Magnetic moments of Cd3Mn2O5 (P-1)

The starting structure is that of Mg3Fe2O5 (Cm), with Fe replaced by Mn, and Mg replaced by Cd.

VASP relaxed the atoms and the lattice in PBE+U, with PBE PAW potentials (O, Mn_pv, Cd), a 520 eV cutoff, Gaussian smearing of 0.05 eV, U = 3.9 eV on Mn d and 4×4×3 k-points along the computed cell's own vectors. r2SCAN was run once at that geometry, with no U, from the same starting spins. The spins are collinear and spin–orbit coupling is left out, so no moment has an orbital part. An atom's moment is the part within a sphere round it, so the atoms' moments needn't add up to the cell's. In a test, such moments on V to Ni lay typically 0.2 to 0.4 μB from measured ordered moments. In a test, a search of spin orders like the one below ended with antiparallel spins for three in four known antiferromagnets, and with parallel ones for seven in eight ferromagnets.

Computing times, on virtual CPUs of a shared server
Method | k-points | Work | Runs | Total CPU time
PBE+U (VASP) | 4×4×3 | 1 cell of 20 atoms, relaxed | 8 | 2.8 h
r2SCAN (VASP) | 4×4×3 | 1 cell of 20 atoms, fixed geometry | 1 | 45 min
A total includes any relaxation, mostly from another method's geometry, and further runs for band edges, spin states, other properties or references, whose cells and meshes can differ.

The relaxed crystal lies within 0.1 Å of the higher symmetry C2/m. In a test of crystals so near a higher symmetry, about one in twenty had stopped over 1 meV per atom short of its minimum. In a metal, r2SCAN tends to overstate moments. The PBE+U formation energy is against the pure elements, each relaxed by the same method but with no U on Mn. It includes the fitted corrections of Wang et al. (2021) that the Materials Project uses: −0.687 eV for each O and −1.668 eV for each Mn. In a test on known compounds, such values lay typically 0.05 eV per atom from measured enthalpies, and over 0.18 in one case of ten. It doesn't show whether the crystal is stable against other compounds.

The crystal is triclinic (P-1). Its 20-atom cell in POSCAR format:
Cd3Mn2O5
1.0
-5.2028 2.3393 0.0483
-0.0474 2.3429 -5.2413
-5.2125 -7.0395 0.0452
O Mn Cd
10 4 6
Direct
0.7343 0.7942 0.8432
0.2409 0.9781 0.7396
0.2615 0.6068 0.9558
0.7479 0.2005 0.6495
0.2549 0.423 0.5594
0.2343 0.7942 0.3432
0.7409 0.9781 0.2396
0.7615 0.6068 0.4558
0.2479 0.2005 0.1495
0.7549 0.423 0.0594
0.9953 0.7993 0.5991
0.5005 0.6018 0.6998
0.4953 0.7993 0.0991
0.0005 0.6018 0.1998
0.4942 0.9987 0.4976
0.4979 0.2005 0.8995
0.0016 0.4023 0.8014
0.9942 0.9987 0.9976
0.9979 0.2005 0.3995
0.5016 0.4023 0.3014

Spin moments in μB, in the same order of atoms:
PBE+U: −0.01 0.00 −0.01 0.00 0.00 0.01 0.00 0.01 0.00 0.00 4.60 −4.60 −4.60 4.60 0.01 0.00 −0.01 −0.01 0.00 0.01
r2SCAN: −0.02 0.00 −0.02 0.00 0.00 0.02 0.00 0.02 0.00 0.00 4.51 −4.51 −4.51 4.51 0.01 0.01 −0.01 −0.01 −0.01 0.01

Property | Method and value
Net spin moment of the 20-atom cell | PBE+U gives 0.00 μB, r2SCAN gives 0.00 μB
Formation energy | PBE+U gives −1.585 eV/atom
Volume | PBE+U gives 12.80 Å³ per atom

In PBE+U the state given has antiparallel spins that cancel, and no gap or one of under 0.1 eV. Its spins started with sizes of 5 μB on Mn. The cell was doubled to hold this order. The crystal was first relaxed from a start with parallel spins, and two other patterns of signs were then tried at that geometry. The lower lay 12 meV per atom of Mn below the first state, so it was relaxed in its turn and is the one given. The first had parallel spins, with a net moment of 19.96 μB for this cell. An order that wasn't tried may lie lower. The relaxation kept the symmetry of the atoms and their starting spins. Any distortions of under 0.02 Å were then averaged out. The crystal started in the space group Cm and ended in P-1. That change may belong to this one state at 0 K, and need not be seen in a sample.